Relaxed structures: MgZn5S3Te3

One point defect at a time was put into MgZn5S3Te3: Zn vacancy (site 5 of 5); Zn-on-Te antisite (site 1 of 3); Te vacancy (site 2 of 3). The perfect cell has 24 atoms. Its lattice was held, and the atoms relaxed.

A neutral Zn vacancy (site 5 of 5) in MgZn5S3Te3 (Pm), 24-atom cell, relaxed in r2SCAN:
23
Lattice="0 8.2276 0 -7.1248 -4.1138 -0.0012 0.0017 -4.1138 9.9954" pbc="T T T"
S -2.356 0 0.682
S -2.381 4.114 0.734
Te -5.889 -1.884 0.885
Te -5.889 1.884 0.885
Zn -1.342 1.982 1.374
Zn -1.342 6.245 1.374
Zn -4.607 4.114 1.551
Te -1.269 -2.07 4.09
Te -4.711 0 4.098
Te -1.269 2.07 4.09
Te -4.71 -4.114 4.27
Zn -7.108 0 5.163
Zn -0.08 0 5.151
Zn -3.577 -1.98 5.36
Zn -3.577 1.98 5.36
S -0.118 0 7.471
S -0.075 4.114 7.472
S -3.458 -2.058 7.648
S -3.458 2.058 7.648
Mg -5.945 -6.163 8.131
Mg -5.945 -2.065 8.131
Zn -2.312 -4.114 8.375
Zn -2.38 0 8.355

A neutral Zn vacancy (site 5 of 5) in MgZn5S3Te3 (Pm), 24-atom cell, relaxed in PBEsol:
23
Lattice="0 8.173 0 -7.0835 -4.0865 -0.0075 0.0106 -4.0865 9.9151" pbc="T T T"
S -2.365 0 0.686
S -2.367 4.086 0.73
Te -5.837 -1.829 0.906
Te -5.837 1.829 0.906
Zn -1.327 1.97 1.352
Zn -1.327 6.203 1.352
Zn -4.59 4.086 1.525
Te -1.265 -2.062 4.044
Te -4.672 0 4.014
Te -1.265 2.062 4.044
Te -4.676 -4.086 4.224
Zn -7.05 0 5.107
Zn -0.08 0 5.101
Zn -3.559 -1.958 5.317
Zn -3.559 1.958 5.317
S -0.123 0 7.408
S -0.075 4.086 7.411
S -3.422 -2.044 7.591
S -3.422 2.044 7.591
Mg -5.903 -6.119 8.072
Mg -5.903 -2.054 8.072
Zn -2.292 -4.086 8.305
Zn -2.357 0 8.286

A neutral Zn-on-Te antisite (site 1 of 3) in MgZn5S3Te3 (Pm), 24-atom cell, relaxed in r2SCAN:
24
Lattice="0 8.2276 0 -7.1248 -4.1138 -0.0012 0.0017 -4.1138 9.9954" pbc="T T T"
S -2.448 0.093 0.67
S -2.448 4.021 0.67
Te -5.924 -2.057 0.832
Te -6.165 2.057 0.901
Zn -1.365 2.057 1.529
Zn -4.619 0.08 1.556
Zn -4.619 4.034 1.556
Zn -1.796 6.171 1.59
Zn -1.231 -2.057 3.877
Te -4.612 -4.188 4.245
Te -4.612 0.075 4.245
Te -1.011 2.057 4.184
Zn -7.08 -4.405 5.216
Zn -3.629 -2.057 5.242
Zn -7.08 0.291 5.216
Zn -3.306 2.057 5.325
S -3.45 -2.057 7.54
S -0.072 -0.017 7.525
S -0.072 4.13 7.525
S -3.408 2.057 7.637
Mg -5.89 -6.171 8.096
Mg -5.942 -2.057 8.128
Zn -2.35 -4.087 8.316
Zn -2.35 -0.027 8.316

A neutral Zn-on-Te antisite (site 1 of 3) in MgZn5S3Te3 (Pm), 24-atom cell, relaxed in PBEsol:
24
Lattice="0 8.173 0 -7.0835 -4.0865 -0.0075 0.0106 -4.0865 9.9151" pbc="T T T"
S -2.447 0.083 0.681
S -2.447 4.003 0.681
Te -5.905 -2.043 0.81
Te -6.153 2.043 0.92
Zn -1.367 2.043 1.504
Zn -4.609 0.072 1.564
Zn -4.609 4.015 1.564
Zn -1.776 6.13 1.564
Zn -1.157 -2.043 3.867
Te -1.029 2.043 4.134
Te -4.586 -4.143 4.218
Te -4.586 0.056 4.218
Zn -7.045 -4.298 5.15
Zn -3.476 -2.043 5.152
Zn -7.045 0.211 5.15
Zn -3.311 2.043 5.281
S -3.396 -2.043 7.47
S -0.081 -0.005 7.462
S -0.081 4.091 7.462
S -3.376 2.043 7.582
Mg -5.855 -6.13 7.989
Mg -5.881 -2.043 8.05
Zn -2.334 -4.06 8.25
Zn -2.334 -0.027 8.25

A neutral Te vacancy (site 2 of 3) in MgZn5S3Te3 (Pm), 24-atom cell, relaxed in r2SCAN:
23
Lattice="0 8.2276 0 -7.1248 -4.1138 -0.0012 0.0017 -4.1138 9.9954" pbc="T T T"
S -2.245 0 0.664
Te -5.868 -2.122 0.845
Te -5.868 2.122 0.845
S -2.339 4.114 0.778
Zn -4.488 0 1.049
Zn -1.304 2.109 1.521
Zn -1.304 6.118 1.521
Zn -4.461 4.114 1.892
Te -1.321 -1.941 4.141
Te -1.321 1.941 4.141
Te -4.516 -4.114 4.496
Zn -6.998 -4.114 5.122
Zn -0.613 4.114 5.239
Zn -3.721 -1.266 5.267
Zn -3.721 1.266 5.267
S -0.077 0 7.501
S -0.087 4.114 7.456
S -3.429 -2.016 7.603
S -3.429 2.016 7.603
Mg -5.892 -6.164 8.036
Mg -5.892 -2.064 8.036
Zn -2.375 -4.114 8.241
Zn -2.363 0 8.372

A neutral Te vacancy (site 2 of 3) in MgZn5S3Te3 (Pm), 24-atom cell, relaxed in PBEsol:
23
Lattice="0 8.173 0 -7.0835 -4.0865 -0.0075 0.0106 -4.0865 9.9151" pbc="T T T"
S -2.23 0 0.657
Te -5.833 -2.124 0.837
Te -5.833 2.124 0.837
S -2.321 4.086 0.772
Zn -4.471 0 1.029
Zn -1.297 2.088 1.503
Zn -1.297 6.085 1.503
Zn -4.417 4.086 1.888
Te -1.328 -1.916 4.105
Te -1.328 1.916 4.105
Te -4.462 -4.086 4.485
Zn -6.948 -4.086 5.074
Zn -3.711 -1.267 5.228
Zn -3.711 1.267 5.228
Zn -0.603 4.086 5.183
S -0.083 0 7.439
S -0.088 4.086 7.392
S -3.386 -2.004 7.538
S -3.386 2.004 7.538
Mg -5.843 -6.123 7.951
Mg -5.843 -2.05 7.951
Zn -2.35 -4.086 8.173
Zn -2.341 0 8.304
